Computed properties of In5GaAs5Sb (P3m1)

The starting structure is that of InAs (P6_3mc), with 1/6 of the In replaced by Ga and 1/6 of the As replaced by Sb in one ordered arrangement.

Structure relaxed by PBEsol in our DFT code. Relaxed separately: the machine-learned potential PET-MAD-S 1.6 and RPBE (VASP).

Computing times, on virtual CPUs of a shared Intel Xeon (Granite Rapids) server
Method | k-points | One run
PBEsol (our DFT code) | 7×7×1 | 2.2 min on 1 CPU
RPBE (VASP) | 7×7×1 | not given
r2SCAN (our DFT code) | 7×7×1 | 55 s on 1 CPU
HSE06 (our DFT code) | 4×4×1 | 3.4 min on 2 CPUs
PET-MAD-S 1.6 | n/a | under 1 s on 1 CPU
One run is the wall time to compute the 12-atom cell from scratch, at fixed geometry with those k-points, plus any analysis of its bands, orbitals and charges, which differs between methods.

The hardness isn't simulated, but is estimated as 0.151 times the shear modulus, by Teter's empirical rule. In tests on known covalent crystals, that was typically within 20% of the measured hardness, and at times 50% off. It leaves out the hardening of real samples by alloying, dopants and other defects.

data_In5GaAs5Sb
_symmetry_space_group_name_H-M 'P3m1'
_symmetry_Int_Tables_number 156
_cell_length_a 4.293
_cell_length_b 4.293
_cell_length_c 21.278
_cell_angle_alpha 90
_cell_angle_beta 90
_cell_angle_gamma 120
loop_
_atom_site_label
_atom_site_fract_x
_atom_site_fract_y
_atom_site_fract_z
Ga1 0 0 0.0051
As1 0 0 0.8885
As2 0.3333 0.6667 0.3704
As3 0 0 0.5363
As4 0.3333 0.6667 0.0378
As5 0 0 0.2044
In1 0.3333 0.6667 0.8474
In2 0.3333 0.6667 0.4943
In3 0 0 0.6594
In4 0.3333 0.6667 0.1625
In5 0 0 0.3283
Sb1 0.3333 0.6667 0.7147

At 0 K, PBEsol finds no imaginary vibration at the zone centre.

Property | PBEsol | PET-MAD-S 1.6 | RPBE
Formation energy (eV/atom) | −0.152 | −0.327 | n/a
Volume per atom (Å³) | 28.30 | 28.52 | 30.79
Bulk modulus (GPa) | 54 | 54 | n/a
Vickers hardness estimate (GPa) | 3.8 | 3.9 | n/a

It has no band gap in PBEsol. The tight-binding model GFN1-xTB has no result, as it failed a test of convergence.